Computed properties of Sn2CSi2 (R3m)

This crystal was derived from Sn2GeSi2 (R3m; itself made from Sn by substitution) by replacing Ge by C.

How was it computed?
We optimised the atoms and lattice with plane-wave PBEsol in VASP, keeping the symmetry. For comparison we relaxed it with the machine-learned potential SevenNet-0.

Computing times, on virtual CPUs of a shared server
Method | k-points | One run
PBEsol (VASP) | 10×10×10 | 3.2 min on 6 CPUs
r2SCAN (VASP) | 10×10×10 | 3.8 min on 16 CPUs
SevenNet-0 | n/a | under 1 s on 1 CPU
One run is the wall time to compute the 10-atom cell from scratch, at fixed geometry with those k-points, plus any analysis of its bands, orbitals and charges, which differs between methods.

A machine-learned potential finds that this structure, once disturbed, distorts and gains at least 104 meV per atom. The density of states is a broadened average over interpolated bands, and can be 20% or more from the value at the Fermi level itself. The formation energy's elemental references include diamond-cubic C.

Where are the atoms?
The crystal is trigonal (R3m). Its primitive cell in JSON:
{"lattice_angstrom": [[-1.9365, -3.3541, 0.0], [3.873, 0.0, 0.0], [-1.9365, 1.118, 16.2373]], "species": ["Si", "Si", "Si", "Si", "C", "C", "Sn", "Sn", "Sn", "Sn"], "fractional": [[0.9521, 0.9041, 0.8562], [0.5126, 0.0253, 0.5379], [0.1035, 0.2071, 0.3106], [0.6954, 0.3907, 0.0861], [0.2939, 0.5878, 0.8818], [0.5511, 0.1022, 0.6534], [0.8986, 0.7973, 0.6959], [0.1558, 0.3117, 0.4675], [0.7477, 0.4954, 0.2431], [0.3392, 0.6784, 0.0176]]}

What does the calculation predict?
Formation energy (eV/atom): PBEsol gives 0.639, SevenNet-0 gives 0.626
Volume per atom (Å³): PBEsol gives 21.09, SevenNet-0 gives 20.84
Bulk modulus (GPa): SevenNet-0 gives 57
Density of states at E_F (states/eV per atom): PBEsol gives 0.22

It has no band gap in PBEsol.

What is known of its stability?
At 0 K, SevenNet-0 finds it unstable, with imaginary vibration in a supercell of 40 atoms (down to 253i cm⁻¹). In PBEsol it is unstable against its elements.